Relaxed structures: V2O5

In V2O5, one V atom in 8 (5-fold site) was replaced by As, Y or Lu. All runs used one cell of 28 atoms, in which the atoms and the lattice relaxed.

As substituting for V (5-fold site) in V2O5 (P-1), 1 in 8, relaxed in rVV10:
28
Lattice="-7.0004 -0.4475 -3.4349 6.14 -0.5641 -5.0316 -2.0509 -6.886 -3.2765" pbc="T T T"
O -1.018 -6.193 -10.039
O -1.147 -2.865 -8.489
O 0.617 -4.981 -8.304
V 0.632 -3.02 -8.169
O 2.068 -7.051 -7.973
V -4.003 -5.395 -7.986
O -2.237 -5.452 -7.664
O -3.997 -3.412 -7.695
V -0.61 -6.138 -7.537
O -4.448 -7.038 -7.425
V -7.229 -5.908 -6.594
O 0.671 -2.953 -6.576
O 2.885 -5.022 -6.146
O -0.275 -6.041 -5.975
O -2.072 -2.272 -5.773
O -3.881 -5.177 -5.367
O -5.344 -2.588 -5.426
V 4.193 -1.861 -5.159
O 1.323 -1.026 -4.629
V -2.171 -1.929 -4.212
O 1.083 -4.324 -3.938
V -3.656 -4.903 -3.806
O -1.855 -5.066 -3.685
O -3.537 -2.99 -3.563
As 1.217 -2.477 -3.547
O -0.609 -2.393 -3.499
O -4.98 -0.723 -3.549
O -2.376 -1.368 -1.676

Y substituting for V (5-fold site) in V2O5 (P-1), 1 in 8, spin-polarized, relaxed in rVV10:
28
Lattice="-7.0615 -0.4157 -3.3977 6.1592 -0.6009 -4.9036 -2.0445 -7.1258 -3.1989" pbc="T T T"
O -0.859 -6.879 -9.886
O 2.231 -7.503 -8.255
O 0.718 -5.089 -7.953
V 0.797 -3.046 -7.854
V -4.122 -5.722 -7.812
O -2.335 -5.704 -7.733
O -1.044 -3.083 -7.47
O -4.411 -7.354 -7.107
V -0.692 -5.906 -7.055
O -5.886 -5.153 -7.092
O -0.409 -7.554 -7.033
V -7.297 -6.19 -6.562
O 1.205 -2.67 -6.319
O -3.098 -1.911 -6.071
O 2.612 -5.521 -5.973
O -0.639 -5.442 -5.49
O -3.718 -5.111 -5.271
O -6.123 -2.814 -5.02
V 4.559 -2.156 -4.887
O 3.177 -3.192 -4.558
O -1.003 -2.584 -4.557
V -2.538 -1.916 -4.529
Y 1.079 -2.502 -3.947
O -5.225 -0.843 -3.784
V -3.652 -5.151 -3.662
O -3.61 -3.023 -3.544
O -1.9 -5.121 -3.218
O -1.115 -1.981 -1.562

Lu substituting for V (5-fold site) in V2O5 (P-1), 1 in 8, spin-polarized, relaxed in rVV10:
28
Lattice="-7.2262 -0.3963 -3.212 6.4029 -0.6025 -4.8327 -2.052 -7.0618 -3.0724" pbc="T T T"
O -0.752 -6.767 -9.544
O 2.239 -7.368 -7.907
O 0.8 -5.034 -7.767
V 0.827 -3.043 -7.731
O -0.963 -2.9 -7.573
V -4.068 -5.608 -7.501
O -2.266 -5.61 -7.536
O -3.93 -3.565 -7.462
V -0.613 -5.887 -6.91
O -4.323 -7.232 -6.798
O -5.949 -5.152 -6.826
V -7.387 -6.135 -6.311
O 1.212 -2.721 -6.148
O 2.797 -5.402 -5.853
O -2.816 -1.936 -5.724
O -0.583 -5.326 -5.369
O -3.719 -5.117 -5.105
O -5.885 -2.841 -4.886
V 4.579 -2.064 -4.864
O -0.906 -2.653 -4.077
V -2.424 -1.921 -4.137
Lu 1.208 -2.547 -3.87
O -5.171 -0.795 -3.661
O 1.69 -0.481 -3.708
V -3.658 -5.066 -3.491
O -3.661 -3.044 -3.35
O -1.929 -5.22 -3.132
O -1.827 -1.81 -1.612
